Relaxed structures: MnFe2

Biaxial strain was applied to MnFe2 in the (0001) plane. Positive strain is tensile. Indices refer to the conventional cell of the ordered crystal (P-3m1). On the cubic axes of the simpler crystal in which Mn and Fe aren't told apart, (0001) is of the type {111}. The atoms and the rest of the lattice relaxed, so that the only stress is the imposed one.

MnFe2 (P-3m1), spin-polarized, relaxed in PBE (GPAW):
{"group": "P-3m1", "cell": {"a": 4.012, "c": 2.427}, "sites": [["Fe", "2d", "1/3", "2/3", 0.3349], ["Mn", "1a", 0, 0, 0]]}

MnFe2 (P-3m1), -1.5% biaxial strain in the (0001) plane, spin-polarized, relaxed in PBE (GPAW):
{"group": "P-3m1", "cell": {"a": 3.952, "c": 2.454}, "sites": [["Fe", "2d", "1/3", "2/3", 0.3346], ["Mn", "1a", 0, 0, 0]]}

MnFe2 (P-3m1), -0.75% biaxial strain in the (0001) plane, spin-polarized, relaxed in PBE (GPAW):
{"group": "P-3m1", "cell": {"a": 3.982, "c": 2.44}, "sites": [["Fe", "2d", "1/3", "2/3", 0.3347], ["Mn", "1a", 0, 0, 0]]}

MnFe2 (P-3m1), +0.75% biaxial strain in the (0001) plane, spin-polarized, relaxed in PBE (GPAW):
{"group": "P-3m1", "cell": {"a": 4.042, "c": 2.417}, "sites": [["Fe", "2d", "1/3", "2/3", 0.3351], ["Mn", "1a", 0, 0, 0]]}

MnFe2 (P-3m1), +1.5% biaxial strain in the (0001) plane, spin-polarized, relaxed in PBE (GPAW):
{"group": "P-3m1", "cell": {"a": 4.072, "c": 2.407}, "sites": [["Fe", "2d", "1/3", "2/3", 0.3351], ["Mn", "1a", 0, 0, 0]]}

MnFe2 (P-3m1), +1.5% biaxial strain in the (0001) plane, other dimensions held, spin-polarized, relaxed in PBE (GPAW):
{"group": "P-3m1", "cell": {"a": 4.072, "c": 2.428}, "sites": [["Fe", "2d", "1/3", "2/3", 0.3346], ["Mn", "1a", 0, 0, 0]]}
